Relaxed structures: ZrSn2PtSe8

Sheets with different numbers of (100) layers were taken from layered ZrSn2PtSe8, stacked as in the bulk. Indices refer to the conventional cell of the ordered crystal (C2). Each sheet stands free in vacuum, and its atoms and in-plane lattice relaxed.

ZrSn2PtSe8 (C2), relaxed in rVV10:
{"group": "C2", "cell": {"a": 11.937, "b": 7.764, "c": 6.657, "beta": 90.15}, "sites": [["Pt", "2a", 0, 0.5043, 0], ["Se", "4c", 0.1243, 0.2724, 0.1564], ["Se", "4c", 0.1285, 0.7392, 0.158], ["Se", "4c", 0.1328, 0.503, 0.6894], ["Se", "4c", 0.1372, 0.9931, 0.6509], ["Sn", "2a", 0, 0.9992, 0], ["Sn", "2b", 0, 0.2455, 0.5], ["Zr", "2b", 0, 0.7355, 0.5]]}

A sheet of ZrSn2PtSe8 (C2), 1 layer, relaxed in r2SCAN+rVV10:
12
Lattice="6.4581 0 0 0 7.5733 0 0 0 16.2743" pbc="T T F"
Se 2.218 0.029 6.543
Se 5.458 1.959 6.607
Se 2 3.803 6.57
Se 5.45 5.503 6.672
Zr 3.229 2.045 8.137
Pt 0 3.741 8.137
Sn 3.229 5.72 8.137
Sn 0 7.561 8.137
Se 1.008 5.503 9.602
Se 4.24 0.029 9.731
Se 1 1.959 9.667
Se 4.458 3.803 9.704

A sheet of ZrSn2PtSe8 (C2), 1 layer, relaxed in rVV10:
12
Lattice="6.5561 0 0 0 7.7223 0 0 0 16.2743" pbc="T T F"
Se 2.263 0.06 6.518
Se 2.028 3.862 6.516
Se 5.514 1.982 6.573
Se 5.535 5.584 6.636
Zr 3.278 2.146 8.137
Pt 0 3.792 8.137
Sn 3.278 5.859 8.137
Sn 0 7.699 8.137
Se 1.021 5.584 9.638
Se 1.042 1.982 9.701
Se 4.293 0.06 9.756
Se 4.528 3.862 9.758

A sheet of ZrSn2PtSe8 (C2), 2 layers, relaxed in r2SCAN+rVV10:
24
Lattice="6.4588 0 0 0 7.5826 0 0 0 22.2466" pbc="T T F"
Se 5.485 1.983 6.438
Se 2.252 0.06 6.453
Se 2.005 3.736 6.576
Se 5.429 5.531 6.588
Sn 3.181 5.718 8.003
Sn 0.05 7.576 8.009
Zr 3.471 2.018 8.126
Pt 6.42 3.746 8.052
Se 1.033 1.968 9.492
Se 0.983 5.508 9.514
Se 4.439 3.863 9.685
Se 4.243 7.58 9.664
Se 2.016 0.072 12.562
Se 2.212 3.788 12.583
Se 5.472 1.716 12.732
Se 5.422 5.76 12.755
Zr 2.984 5.809 14.121
Sn 3.273 1.927 14.244
Sn 6.405 3.785 14.238
Pt 0.035 7.537 14.195
Se 1.026 1.739 15.658
Se 4.45 7.527 15.671
Se 4.203 3.851 15.794
Se 0.97 5.774 15.808

A sheet of ZrSn2PtSe8 (C2), 2 layers, relaxed in rVV10:
24
Lattice="6.5886 0 0 0 7.7419 0 0 0 22.2466" pbc="T T F"
Se 2.31 0.098 6.473
Se 5.568 2.035 6.457
Se 2.043 3.78 6.621
Se 5.534 5.635 6.619
Sn 3.22 5.846 8.035
Pt 6.538 3.818 8.12
Sn 0.056 7.739 8.056
Zr 3.572 2.066 8.201
Se 1.07 2.012 9.568
Se 0.985 5.615 9.611
Se 4.3 0.009 9.751
Se 4.512 3.928 9.794
Se 2.073 0.057 12.453
Se 2.285 3.88 12.495
Se 5.599 1.744 12.636
Se 5.514 5.882 12.678
Zr 3.013 5.937 14.046
Pt 0.047 7.689 14.127
Sn 3.364 1.975 14.212
Sn 6.529 3.868 14.19
Se 1.051 1.764 15.628
Se 4.542 7.651 15.625
Se 4.274 3.969 15.774
Se 1.017 5.906 15.79
